Crystal record: BaNb4V2O16 (Amm2)

The starting structure is that of SrNb6O16 (Amm2), with the Nb on one of its sites replaced by V, and Sr replaced by Ba.

Method
VASP relaxed the atoms and the lattice in PBE+U, with PBE PAW potentials (O, V_pv, Nb_pv, Ba_sv_GW), a 520 eV cutoff, Gaussian smearing of 0.05 eV, U = 3.25 eV on V d and 6×3×3 k-points along the computed cell's own vectors. r2SCAN was run once at that geometry, with no U, from the same starting spins. The spins are collinear and spin–orbit coupling is left out, so no moment has an orbital part. An atom's moment is the part within a sphere round it, so the atoms' moments needn't add up to the cell's.

Computing times, on virtual CPUs of a shared Intel Xeon server
Method | k-points | Work | Runs | Total CPU time
PBE+U (VASP) | 6×3×3 | 1 cell of 23 atoms, relaxed | 3 | 1.7 h
r2SCAN (VASP) | 6×3×3 | 1 cell of 23 atoms, fixed geometry | 1 | 85 min
A total includes any relaxation, mostly from another method's geometry, and further runs for band edges, spin states, other properties or references, whose cells and meshes can differ.

A machine-learned potential finds that the relaxed structure, once disturbed, distorts and gains about 37 meV per atom or more. The PBE+U formation energy is against the pure elements, each relaxed by the same method but with no U on V. It includes the fitted corrections of Wang et al. (2021) that the Materials Project uses: −0.687 eV for each O and −1.700 eV for each V. In a test on known compounds, such values lay typically 0.05 eV per atom from measured enthalpies, and over 0.18 in one case of ten. It doesn't show whether the crystal is stable against other compounds.

Structure
The crystal is orthorhombic (Amm2). Its 23-atom cell in extended XYZ format, in Å:
23
Lattice="3.8294 0 0 0 5.189 7.6739 0 -5.189 7.6739" pbc="T T T"
O 0 0 7.261
O 0 0 2.166
O 0 1.49 4.929
O 0 -1.49 4.929
O 0 -3.091 8.453
O 0 3.091 8.453
O 0 -1.314 10.653
O 1.915 0 15.322
O 1.915 0 12
O 1.915 -1.845 6.883
O 1.915 1.845 6.883
O 1.915 -1.845 3.043
O 1.915 1.845 3.043
O 0 -3.856 6.077
O 0 3.856 6.077
O 0 1.314 10.653
V 0 1.806 6.555
V 0 -1.806 6.555
Nb 0 3.202 10.388
Nb 0 0 12.343
Nb 0 0 0.157
Nb 0 -3.202 10.388
Ba 1.915 0 9.146

Spin moments in μB, in the same order of atoms:
PBE+U: 0.00 0.00 0.00 0.00 0.00 0.00 0.00 0.00 0.00 0.00 0.00 0.00 0.00 0.00 0.00 0.00 0.00 0.00 0.00 0.00 0.00 0.00 0.00
r2SCAN: 0.00 0.00 0.00 0.00 0.00 0.00 0.00 0.00 0.00 0.00 0.00 0.00 0.00 0.00 0.00 0.00 0.00 0.00 0.00 0.00 0.00 0.00 0.00

Results
Net spin moment of the 23-atom cell: PBE+U gives 0.00 μB, r2SCAN gives 0.00 μB
Formation energy: PBE+U gives −2.809 eV/atom
Volume: PBE+U gives 13.26 Å³ per atom

In PBE+U the state given has no atom with a moment of 0.1 μB or more, and a gap at the computed k-points. Its spins started with sizes of 3 μB on V and 0.6 μB on Nb. The crystal was first relaxed from a start with parallel spins, and one other pattern of signs was then tried at that geometry. That ended with much the same moments as the first. An order that wasn't tried may lie lower. The relaxation kept the symmetry of the atoms and their starting spins. Any distortions of under 0.02 Å were then averaged out.